Relaxed structures: InGa3P3As

In InGa3P3As, one As atom in 4 was replaced by Si, Se or Sb. All runs used one cell of 32 atoms, in which the atoms and the lattice relaxed.

Si substituting for As in InGa3P3As (R3m), 1 in 4, spin-polarized, relaxed in r2SCAN:
{"group": "R3m", "cell": {"a": 7.882, "c": 39.383}, "sites": [["As", "9b", 0.1688, 0.3376, 0.7758], ["Ga", "3a", 0, 0, 0.2506], ["Ga", "3a", 0, 0, 0.5038], ["Ga", "3a", 0, 0, 0.9962], ["Ga", "9b", 0.0007, 0.5004, 0.5048], ["Ga", "9b", 0.1669, 0.3338, 0.3297], ["Ga", "9b", 0.167, 0.3339, 0.5838], ["In", "3a", 0, 0, 0.7479], ["In", "9b", 0.1716, 0.3432, 0.0798], ["P", "3a", 0, 0, 0.1904], ["P", "3a", 0, 0, 0.6829], ["P", "3a", 0, 0, 0.9364], ["P", "9b", 0.0006, 0.5003, 0.1905], ["P", "9b", 0.0009, 0.5004, 0.6821], ["P", "9b", 0.1669, 0.3338, 0.2697], ["Si", "3a", 0, 0, 0.4435]]}

Si substituting for As in InGa3P3As (R3m), 1 in 4, spin-polarized, relaxed in PBEsol:
{"group": "R3m", "cell": {"a": 7.857, "c": 39.274}, "sites": [["As", "9b", 0.0053, 0.5026, 0.5576], ["Ga", "3a", 0, 0, 0.0037], ["Ga", "3a", 0, 0, 0.496], ["Ga", "3a", 0, 0, 0.7494], ["Ga", "9b", 0.0007, 0.5003, 0.7495], ["Ga", "9b", 0.0007, 0.5004, 0.0036], ["Ga", "9b", 0.167, 0.334, 0.8286], ["In", "3a", 0, 0, 0.252], ["In", "9b", 0.011, 0.5055, 0.2537], ["P", "3a", 0, 0, 0.0636], ["P", "3a", 0, 0, 0.3169], ["P", "3a", 0, 0, 0.8096], ["P", "9b", 0.0005, 0.5003, 0.0637], ["P", "9b", 0.1669, 0.3339, 0.1429], ["P", "9b", 0.167, 0.3341, 0.6513], ["Si", "3a", 0, 0, 0.5563]]}

Si substituting for As in InGa3P3As (R3m), 1 in 4, spin-polarized, relaxed in r2SCAN+rVV10:
{"group": "R3m", "cell": {"a": 7.855, "c": 39.271}, "sites": [["As", "9b", 0.0045, 0.5023, 0.5575], ["Ga", "3a", 0, 0, 0.0038], ["Ga", "3a", 0, 0, 0.4961], ["Ga", "3a", 0, 0, 0.7494], ["Ga", "9b", 0.0006, 0.5003, 0.0036], ["Ga", "9b", 0.0006, 0.5003, 0.7496], ["Ga", "9b", 0.167, 0.334, 0.8286], ["In", "3a", 0, 0, 0.2521], ["In", "9b", 0.0101, 0.505, 0.2536], ["P", "3a", 0, 0, 0.0636], ["P", "3a", 0, 0, 0.317], ["P", "3a", 0, 0, 0.8096], ["P", "9b", 0.0005, 0.5002, 0.0637], ["P", "9b", 0.1669, 0.3338, 0.1429], ["P", "9b", 0.1671, 0.3342, 0.6513], ["Si", "3a", 0, 0, 0.5564]]}

Se substituting for As in InGa3P3As (R3m), 1 in 4, relaxed in r2SCAN:
{"group": "R3m", "cell": {"a": 7.943, "c": 39.289}, "sites": [["As", "9b", 0.1689, 0.3378, 0.3907], ["Ga", "3a", 0, 0, 0.2491], ["Ga", "3a", 0, 0, 0.5037], ["Ga", "3a", 0, 0, 0.9914], ["Ga", "9b", 0.0002, 0.5001, 0.5039], ["Ga", "9b", 0.0009, 0.5005, 0.9948], ["Ga", "9b", 0.1669, 0.3338, 0.5825], ["In", "3a", 0, 0, 0.7542], ["In", "9b", 0.1725, 0.3449, 0.087], ["P", "3a", 0, 0, 0.3097], ["P", "3a", 0, 0, 0.564], ["P", "3a", 0, 0, 0.8185], ["P", "9b", 0.0012, 0.5006, 0.8181], ["P", "9b", 0.0018, 0.5009, 0.3097], ["P", "9b", 0.1667, 0.3334, 0.8974], ["Se", "3a", 0, 0, 0.057]]}

Se substituting for As in InGa3P3As (R3m), 1 in 4, relaxed in PBEsol:
{"group": "R3m", "cell": {"a": 7.918, "c": 39.192}, "sites": [["As", "9b", 0.0051, 0.5025, 0.4426], ["Ga", "3a", 0, 0, 0.2508], ["Ga", "3a", 0, 0, 0.5082], ["Ga", "3a", 0, 0, 0.9964], ["Ga", "9b", 0.0001, 0.5001, 0.9962], ["Ga", "9b", 0.0003, 0.5002, 0.2509], ["Ga", "9b", 0.1671, 0.3343, 0.8386], ["In", "3a", 0, 0, 0.7455], ["In", "9b", 0.0118, 0.5059, 0.7463], ["P", "3a", 0, 0, 0.1903], ["P", "3a", 0, 0, 0.6814], ["P", "3a", 0, 0, 0.9361], ["P", "9b", 0.0002, 0.5001, 0.936], ["P", "9b", 0.1672, 0.3344, 0.0152], ["P", "9b", 0.1676, 0.3351, 0.5237], ["Se", "3a", 0, 0, 0.4429]]}

Se substituting for As in InGa3P3As (R3m), 1 in 4, relaxed in r2SCAN+rVV10:
{"group": "R3m", "cell": {"a": 7.914, "c": 39.154}, "sites": [["As", "9b", 0.169, 0.3379, 0.8906], ["Ga", "3a", 0, 0, 0.0037], ["Ga", "3a", 0, 0, 0.4914], ["Ga", "3a", 0, 0, 0.7491], ["Ga", "9b", 0.0001, 0.5, 0.0039], ["Ga", "9b", 0.0009, 0.5004, 0.4948], ["Ga", "9b", 0.1669, 0.3338, 0.0825], ["In", "3a", 0, 0, 0.2543], ["In", "9b", 0.1724, 0.3449, 0.587], ["P", "3a", 0, 0, 0.064], ["P", "3a", 0, 0, 0.3186], ["P", "3a", 0, 0, 0.8097], ["P", "9b", 0, 0.5, 0.0641], ["P", "9b", 0.0012, 0.5006, 0.3181], ["P", "9b", 0.0019, 0.501, 0.8097], ["Se", "3a", 0, 0, 0.5568]]}

Sb substituting for As in InGa3P3As (R3m), 1 in 4, relaxed in r2SCAN:
{"group": "R3m", "cell": {"a": 7.962, "c": 39.411}, "sites": [["As", "9b", 0.1667, 0.3335, 0.891], ["Ga", "3a", 0, 0, 0.0044], ["Ga", "3a", 0, 0, 0.4921], ["Ga", "3a", 0, 0, 0.7493], ["Ga", "9b", 0.0008, 0.5004, 0.0035], ["Ga", "9b", 0.0011, 0.5006, 0.4955], ["Ga", "9b", 0.0013, 0.5006, 0.7492], ["In", "3a", 0, 0, 0.2523], ["In", "9b", 0.173, 0.3459, 0.5874], ["P", "3a", 0, 0, 0.0639], ["P", "3a", 0, 0, 0.3173], ["P", "3a", 0, 0, 0.8096], ["P", "9b", 0.0003, 0.5001, 0.0637], ["P", "9b", 0.0023, 0.5011, 0.8091], ["P", "9b", 0.1678, 0.3355, 0.6518], ["Sb", "3a", 0, 0, 0.5574]]}

Sb substituting for As in InGa3P3As (R3m), 1 in 4, relaxed in PBEsol:
{"group": "R3m", "cell": {"a": 7.938, "c": 39.295}, "sites": [["As", "9b", 0.1668, 0.3335, 0.891], ["Ga", "3a", 0, 0, 0.0043], ["Ga", "3a", 0, 0, 0.4917], ["Ga", "3a", 0, 0, 0.7493], ["Ga", "9b", 0.0008, 0.5004, 0.0034], ["Ga", "9b", 0.0012, 0.5006, 0.4954], ["Ga", "9b", 0.0013, 0.5007, 0.7491], ["In", "3a", 0, 0, 0.2525], ["In", "9b", 0.1728, 0.3456, 0.5877], ["P", "3a", 0, 0, 0.0638], ["P", "3a", 0, 0, 0.3174], ["P", "3a", 0, 0, 0.8097], ["P", "9b", 0.0003, 0.5002, 0.0637], ["P", "9b", 0.0025, 0.5013, 0.8092], ["P", "9b", 0.1677, 0.3353, 0.6519], ["Sb", "3a", 0, 0, 0.5571]]}

Sb substituting for As in InGa3P3As (R3m), 1 in 4, relaxed in r2SCAN+rVV10:
{"group": "R3m", "cell": {"a": 7.933, "c": 39.284}, "sites": [["As", "9b", 0.1667, 0.3334, 0.8909], ["Ga", "3a", 0, 0, 0.0044], ["Ga", "3a", 0, 0, 0.4921], ["Ga", "3a", 0, 0, 0.7493], ["Ga", "9b", 0.0008, 0.5004, 0.0035], ["Ga", "9b", 0.0012, 0.5006, 0.4955], ["Ga", "9b", 0.0013, 0.5006, 0.7492], ["In", "3a", 0, 0, 0.2523], ["In", "9b", 0.173, 0.3459, 0.5875], ["P", "3a", 0, 0, 0.0639], ["P", "3a", 0, 0, 0.3173], ["P", "3a", 0, 0, 0.8096], ["P", "9b", 0.0003, 0.5002, 0.0637], ["P", "9b", 0.0024, 0.5012, 0.8092], ["P", "9b", 0.1677, 0.3355, 0.6518], ["Sb", "3a", 0, 0, 0.5573]]}
